Relaxed structures: ZnSe

Biaxial strain was applied to ZnSe in the (111) plane. Positive strain is tensile. The atoms and the rest of the lattice relaxed, so that the only stress is the imposed one.

ZnSe (F-43m), +1% biaxial strain in the (111) plane, relaxed in PBE+D3(BJ) (GPAW):
{"group": "R3m", "cell": {"a": 4.036, "c": 9.722}, "sites": [["Se", "3a", 0, 0, 0.251], ["Zn", "3a", 0, 0, 0.999]]}

ZnSe (F-43m), +2% biaxial strain in the (111) plane, relaxed in PBE+D3(BJ) (GPAW):
{"group": "R3m", "cell": {"a": 4.076, "c": 9.659}, "sites": [["Se", "3a", 0, 0, 0.252], ["Zn", "3a", 0, 0, 0.998]]}

ZnSe (F-43m), +3% biaxial strain in the (111) plane, relaxed in PBE (VASP):
{"group": "R3m", "cell": {"a": 4.178, "c": 9.765}, "sites": [["Se", "3a", 0, 0, 0.2523], ["Zn", "3a", 0, 0, 0.9977]]}

ZnSe (F-43m), +3% biaxial strain in the (111) plane, relaxed in PBE+D3(BJ) (GPAW):
{"group": "R3m", "cell": {"a": 4.115, "c": 9.599}, "sites": [["Se", "3a", 0, 0, 0.2529], ["Zn", "3a", 0, 0, 0.9971]]}

ZnSe (F-43m), +3% biaxial strain in the (111) plane, other dimensions held, relaxed in PBE (VASP):
{"group": "R3m", "cell": {"a": 4.178, "c": 9.936}, "sites": [["Se", "3a", 0, 0, 0.2513], ["Zn", "3a", 0, 0, 0.9987]]}

ZnSe (F-43m), +3% biaxial strain in the (111) plane, other dimensions held, relaxed in PBE+D3(BJ) (GPAW):
{"group": "R3m", "cell": {"a": 4.115, "c": 9.787}, "sites": [["Se", "3a", 0, 0, 0.2516], ["Zn", "3a", 0, 0, 0.9984]]}
